Computed properties of YCuOTe (P4/nmm)

This crystal was built from YCuOSe (P4/nmm) by replacing Se by Te.

The geometry is from PBEsol (VASP, 520 eV cutoff) under symmetry constraints. Single-point runs followed with the hybrid HSE06 (VASP). Values from the machine-learned potential PET-OMat-S follow a separate relaxation.

Computing times, on virtual CPUs of a shared AMD EPYC server
Method | k-points | One run
PBEsol (VASP) | 6×6×3 | 91 s on 1 CPU
r2SCAN (VASP) | 6×6×3 | 4.8 min on 1 CPU
mTASK (VASP) | 6×6×3 | 31 min on 1 CPU
CAM-B3LYP (VASP) | 4×4×2 | 9.7 min on 8 CPUs
HSE06 (VASP) | 4×4×2 | 12 min on 8 CPUs
PET-OMat-S | n/a | 1.1 s on 1 CPU
One run is the wall time to compute the 8-atom cell from scratch, at fixed geometry with those k-points, plus any analysis of its bands, orbitals and charges, which differs between methods.

Spin-orbit coupling is left out of the properties listed below, though the crystal holds Te. For the thermal conductivity, force constants were fitted to randomly displaced supercells, with k-meshes of their own, for the phonons' Boltzmann equation with three-phonon, four-phonon and isotope scattering. The crystal is perfect, ordered and at its 0 K volume, and conduction and scattering by electrons are left out. With PBEsol, half of about 90 measured crystals came within a fifth and nine in ten within a factor of 1.7, not counting the softest and most anharmonic, for which no value is given. Heat that tunnels between modes is added, by Wigner's formula. Where vibrations are sensitive to thermal motion, as here, PBEsol has typically come out a sixth too low.

Tetragonal, P4/nmm (No. 129, origin choice 1), with a = 3.946 Å, c = 9.247 Å
O 2b (0, 0, 1/2)
Cu 2a (0, 0, 0)
Te 2c (0, 1/2, 0.188)
Y 2c (1/2, 0, 0.384)

Property | Method and value
Band gap (eV) | PBEsol gives 1.31, HSE06 gives 2.19
Formation energy (eV/atom) | PBEsol gives −1.889
Volume per atom (Å³) | PBEsol gives 18.00, PET-OMat-S gives 18.88
Mean lattice thermal conductivity at 300 K (W/(m K)) | PBEsol gives 1.75

In PBEsol the gap is indirect; the valence edge is mainly Te p and Cu d. CAM-B3LYP typically makes a semiconductor's gap 2.5 eV too wide. The hybrid CAM-B3LYP in the program VASP disagrees on the band gap, giving 4.92 eV.

At 0 K, PBEsol finds no imaginary vibration at the zone centre.